CsZnVF6 (Imma)

The starting structure is Materials Project mp-1225824.

VASP relaxed the atoms and the lattice in PBE+U, with PBE PAW potentials (F, V_pv, Zn, Cs_sv), a 520 eV cutoff, Gaussian smearing of 0.05 eV, U = 3.25 eV on V d and 4×4×4 k-points along the computed cell's own vectors. r2SCAN was run once at that geometry, with no U, from the same starting spins. The spins are collinear and spin–orbit coupling is left out, so no moment has an orbital part. An atom's moment is the part within a sphere round it, so the atoms' moments needn't add up to the cell's. In a test, such moments on V to Ni lay typically 0.2 to 0.4 μB from measured ordered moments. In a test, a search of spin orders like the one below ended with antiparallel spins for three in four known antiferromagnets, and with parallel ones for seven in eight ferromagnets.

Computing times, on virtual CPUs of a shared server
Method | k-points | Work | Runs | Total CPU time
PBE+U (VASP) | 4×4×4 | 1 cell of 18 atoms, relaxed | 3 | 3.9 h
r2SCAN (VASP) | 4×4×4 | 1 cell of 18 atoms, fixed geometry | 1 | 1.8 h
A total includes any relaxation, mostly from another method's geometry, and further runs for band edges, spin states, other properties or references, whose cells and meshes can differ.

The PBE+U formation energy is against the pure elements, each relaxed by the same method but with no U on V. It includes the fitted corrections of Wang et al. (2021) that the Materials Project uses: −0.462 eV for each F and −1.700 eV for each V. In a test on known compounds, such values lay typically 0.05 eV per atom from measured enthalpies, and over 0.18 in one case of ten. It doesn't show whether the crystal is stable against other compounds.

Net spin moment of the 18-atom cell: PBE+U gives 4.00 μB, r2SCAN gives 4.00 μB
Formation energy: PBE+U gives −3.050 eV/atom
Volume: PBE+U gives 16.75 Å³ per atom

In PBE+U the state given has parallel spins, and a gap at the computed k-points. Its spins started with sizes of 3 μB on V. The crystal was first relaxed from a start with parallel spins, and one other pattern of signs was then tried at that geometry. The first state is the one given. The other had antiparallel spins that cancel, and lay within 1 meV per atom of V of it, above or below. So small a difference leaves the true order open. The relaxation kept the symmetry of the atoms and their starting spins. Any distortions of under 0.02 Å were then averaged out.

The crystal is orthorhombic (Imma). Its 18-atom cell in POSCAR format:
CsZnVF6
1.0
-3.7083 3.813 5.3321
3.7083 -3.813 5.3321
3.7083 3.813 -5.3321
F V Zn Cs
12 2 2 2
Direct
0.313 0.063 0.25
0.9281 0.6781 0.25
0.3279 0.6882 0.2616
0.9266 0.0663 0.2384
0.3279 0.0663 0.6396
0.9266 0.6882 0.8604
0.687 0.937 0.75
0.0719 0.3219 0.75
0.6721 0.3118 0.7384
0.0734 0.9337 0.7616
0.6721 0.9337 0.3604
0.0734 0.3118 0.1396
0 0 0
0.5 0 0.5
0 0 0.5
0 0.5 0
0.368 0.618 0.75
0.632 0.382 0.25

Spin moments in μB, in the same order of atoms:
PBE+U: 0.01 0.00 0.00 0.00 0.00 0.00 0.01 0.00 0.00 0.00 0.00 0.00 1.90 1.90 0.00 0.00 0.00 0.00
r2SCAN: 0.03 0.00 0.00 0.00 0.00 0.00 0.03 0.00 0.00 0.00 0.00 0.00 1.86 1.86 0.00 0.00 0.00 0.00